Relaxed structures: MnZnTi2O6

In MnZnTi2O6, one Zn atom in 4 was replaced by Al, Cd or In. All runs used one cell of 40 atoms, in which the atoms and the lattice relaxed.

MnZnTi2O6 (R3), spin-polarized, relaxed in r2SCAN:
{"group": "R3", "cell": {"a": 5.099, "c": 14.028}, "sites": [["Mn", "3a", 0, 0, 0.2792], ["O", "9b", 0.0154, 0.647, 0.0593], ["O", "9b", 0.0436, 0.3497, 0.5498], ["Ti", "3a", 0, 0, 0.4918], ["Ti", "3a", 0, 0, 0.7846], ["Zn", "3a", 0, 0, 0.9993]]}

MnZnTi2O6 (R3), spin-polarized, relaxed in PBEsol:
{"group": "R3", "cell": {"a": 5.075, "c": 13.925}, "sites": [["Mn", "3a", 0, 0, 0.7198], ["O", "9b", 0.017, 0.3712, 0.7833], ["O", "9b", 0.0374, 0.6868, 0.2748], ["Ti", "3a", 0, 0, 0.2149], ["Ti", "3a", 0, 0, 0.5083], ["Zn", "3a", 0, 0, 0.0003]]}

MnZnTi2O6 (R3), spin-polarized, relaxed in r2SCAN+rVV10:
{"group": "R3", "cell": {"a": 5.088, "c": 13.965}, "sites": [["Mn", "3a", 0, 0, 0.7209], ["O", "9b", 0.0167, 0.3768, 0.7833], ["O", "9b", 0.0351, 0.6859, 0.2742], ["Ti", "3a", 0, 0, 0.2154], ["Ti", "3a", 0, 0, 0.5082], ["Zn", "3a", 0, 0, 0.0008]]}

Al substituting for Zn in MnZnTi2O6 (R3), 1 in 4, spin-polarized, relaxed in r2SCAN:
{"group": "R3", "cell": {"a": 10.174, "c": 13.918}, "sites": [["Al", "3a", 0, 0, 0.9899], ["Mn", "3a", 0, 0, 0.2783], ["Mn", "9b", 0.002, 0.5008, 0.2789], ["O", "9b", 0.0088, 0.3211, 0.2144], ["O", "9b", 0.0093, 0.8191, 0.2181], ["O", "9b", 0.016, 0.8636, 0.8918], ["O", "9b", 0.0161, 0.6775, 0.7282], ["O", "9b", 0.0179, 0.1763, 0.7269], ["O", "9b", 0.1612, 0.0117, 0.3908], ["O", "9b", 0.1679, 0.0071, 0.0559], ["O", "9b", 0.1745, 0.1532, 0.5495], ["Ti", "3a", 0, 0, 0.4904], ["Ti", "3a", 0, 0, 0.7838], ["Ti", "9b", 0.0001, 0.5021, 0.4921], ["Ti", "9b", 0.0026, 0.5007, 0.7839], ["Zn", "9b", 0.0006, 0.5002, 0.9984]]}

Al substituting for Zn in MnZnTi2O6 (R3), 1 in 4, spin-polarized, relaxed in PBEsol:
{"group": "R3", "cell": {"a": 10.118, "c": 13.842}, "sites": [["Al", "3a", 0, 0, 0.9901], ["Mn", "3a", 0, 0, 0.2791], ["Mn", "9b", 0.0023, 0.5008, 0.2804], ["O", "9b", 0.0087, 0.3238, 0.2146], ["O", "9b", 0.0091, 0.822, 0.2183], ["O", "9b", 0.0134, 0.8607, 0.8918], ["O", "9b", 0.017, 0.6778, 0.7271], ["O", "9b", 0.0189, 0.1769, 0.7256], ["O", "9b", 0.1605, 0.0124, 0.3902], ["O", "9b", 0.169, 0.0074, 0.0561], ["O", "9b", 0.1753, 0.1565, 0.5494], ["Ti", "3a", 0, 0, 0.4901], ["Ti", "3a", 0, 0, 0.7841], ["Ti", "9b", 0.0009, 0.502, 0.4916], ["Ti", "9b", 0.0025, 0.5012, 0.7849], ["Zn", "9b", 0.0013, 0.5004, 0.9985]]}

Al substituting for Zn in MnZnTi2O6 (R3), 1 in 4, spin-polarized, relaxed in r2SCAN+rVV10:
{"group": "R3", "cell": {"a": 10.156, "c": 13.859}, "sites": [["Al", "3a", 0, 0, 0.99], ["Mn", "3a", 0, 0, 0.278], ["Mn", "9b", 0.0019, 0.5012, 0.2787], ["O", "9b", 0.009, 0.3215, 0.2149], ["O", "9b", 0.0094, 0.8193, 0.2183], ["O", "9b", 0.0158, 0.6775, 0.728], ["O", "9b", 0.0161, 0.8637, 0.8919], ["O", "9b", 0.018, 0.1766, 0.7267], ["O", "9b", 0.1609, 0.0115, 0.3906], ["O", "9b", 0.1681, 0.0075, 0.0561], ["O", "9b", 0.1747, 0.1532, 0.5497], ["Ti", "3a", 0, 0, 0.4903], ["Ti", "3a", 0, 0, 0.7837], ["Ti", "9b", 0.0024, 0.5007, 0.7839], ["Ti", "9b", 0.1651, 0.8316, 0.8254], ["Zn", "9b", 0.0005, 0.4999, 0.9984]]}

Cd substituting for Zn in MnZnTi2O6 (R3), 1 in 4, spin-polarized, relaxed in r2SCAN:
{"group": "R3", "cell": {"a": 10.247, "c": 14.151}, "sites": [["Cd", "3a", 0, 0, 0.0007], ["Mn", "3a", 0, 0, 0.2798], ["Mn", "9b", 0.004, 0.5026, 0.2792], ["O", "9b", 0.0074, 0.821, 0.2143], ["O", "9b", 0.0075, 0.3193, 0.219], ["O", "9b", 0.0095, 0.8493, 0.8782], ["O", "9b", 0.0165, 0.1726, 0.7249], ["O", "9b", 0.018, 0.6719, 0.7247], ["O", "9b", 0.1426, 0.4673, 0.7278], ["O", "9b", 0.1565, 0.0083, 0.3941], ["O", "9b", 0.175, 0.1514, 0.55], ["Ti", "3a", 0, 0, 0.4914], ["Ti", "3a", 0, 0, 0.7821], ["Ti", "9b", 0.1647, 0.3336, 0.8253], ["Ti", "9b", 0.1674, 0.8308, 0.1198], ["Zn", "9b", 0.001, 0.5, 0.001]]}

Cd substituting for Zn in MnZnTi2O6 (R3), 1 in 4, spin-polarized, relaxed in PBEsol:
{"group": "R3", "cell": {"a": 10.2, "c": 14.036}, "sites": [["Cd", "3a", 0, 0, 0.0016], ["Mn", "3a", 0, 0, 0.2804], ["Mn", "9b", 0.0039, 0.5023, 0.28], ["O", "9b", 0.0064, 0.8466, 0.8786], ["O", "9b", 0.0076, 0.8238, 0.2146], ["O", "9b", 0.0082, 0.3224, 0.2191], ["O", "9b", 0.0177, 0.1735, 0.7243], ["O", "9b", 0.0192, 0.6733, 0.7241], ["O", "9b", 0.1423, 0.4663, 0.7269], ["O", "9b", 0.1559, 0.0088, 0.3932], ["O", "9b", 0.1751, 0.1546, 0.5501], ["Ti", "3a", 0, 0, 0.4912], ["Ti", "3a", 0, 0, 0.7829], ["Ti", "9b", 0.0001, 0.498, 0.492], ["Ti", "9b", 0.1672, 0.8306, 0.1202], ["Zn", "9b", 0.001, 0.5001, 0.0013]]}

Cd substituting for Zn in MnZnTi2O6 (R3), 1 in 4, spin-polarized, relaxed in r2SCAN+rVV10:
{"group": "R3", "cell": {"a": 10.228, "c": 14.08}, "sites": [["Cd", "3a", 0, 0, 0.0013], ["Mn", "3a", 0, 0, 0.2797], ["Mn", "9b", 0.004, 0.5025, 0.279], ["O", "9b", 0.0075, 0.8213, 0.2144], ["O", "9b", 0.0077, 0.3194, 0.2193], ["O", "9b", 0.0092, 0.8493, 0.8785], ["O", "9b", 0.0166, 0.1728, 0.7248], ["O", "9b", 0.018, 0.6722, 0.7245], ["O", "9b", 0.1424, 0.467, 0.7274], ["O", "9b", 0.1563, 0.008, 0.394], ["O", "9b", 0.1752, 0.1516, 0.5503], ["Ti", "3a", 0, 0, 0.4914], ["Ti", "3a", 0, 0, 0.7823], ["Ti", "9b", 0.1646, 0.3334, 0.8253], ["Ti", "9b", 0.1673, 0.8307, 0.1197], ["Zn", "9b", 0.001, 0.4999, 0.0009]]}

In substituting for Zn in MnZnTi2O6 (R3), 1 in 4, spin-polarized, relaxed in PBEsol:
{"group": "R3", "cell": {"a": 10.195, "c": 14.027}, "sites": [["In", "3a", 0, 0, 0.9958], ["Mn", "3a", 0, 0, 0.2806], ["Mn", "9b", 0.0071, 0.5029, 0.2793], ["O", "9b", 0.0069, 0.8499, 0.8818], ["O", "9b", 0.0077, 0.8236, 0.2161], ["O", "9b", 0.0082, 0.3227, 0.2176], ["O", "9b", 0.0179, 0.175, 0.7242], ["O", "9b", 0.0196, 0.6745, 0.7253], ["O", "9b", 0.1513, 0.4757, 0.7262], ["O", "9b", 0.1573, 0.0089, 0.3925], ["O", "9b", 0.1754, 0.1546, 0.5503], ["Ti", "3a", 0, 0, 0.489], ["Ti", "3a", 0, 0, 0.7803], ["Ti", "9b", 0.1667, 0.3343, 0.825], ["Ti", "9b", 0.1678, 0.83, 0.1218], ["Zn", "9b", 0.0017, 0.5019, 0.0008]]}

In substituting for Zn in MnZnTi2O6 (R3), 1 in 4, spin-polarized, relaxed in r2SCAN+rVV10:
{"group": "R3", "cell": {"a": 10.232, "c": 14.049}, "sites": [["In", "3a", 0, 0, 0.9959], ["Mn", "3a", 0, 0, 0.2789], ["Mn", "9b", 0.0078, 0.5034, 0.2783], ["O", "9b", 0.0059, 0.3189, 0.2171], ["O", "9b", 0.0068, 0.8209, 0.2163], ["O", "9b", 0.0097, 0.8524, 0.8822], ["O", "9b", 0.0178, 0.1747, 0.7249], ["O", "9b", 0.0185, 0.6733, 0.7258], ["O", "9b", 0.1532, 0.4773, 0.727], ["O", "9b", 0.1576, 0.0066, 0.3928], ["O", "9b", 0.1793, 0.1523, 0.5519], ["Ti", "3a", 0, 0, 0.4884], ["Ti", "3a", 0, 0, 0.7795], ["Ti", "9b", 0.1674, 0.8323, 0.8251], ["Ti", "9b", 0.169, 0.8287, 0.1209], ["Zn", "9b", 0.0002, 0.5015, 0.9999]]}
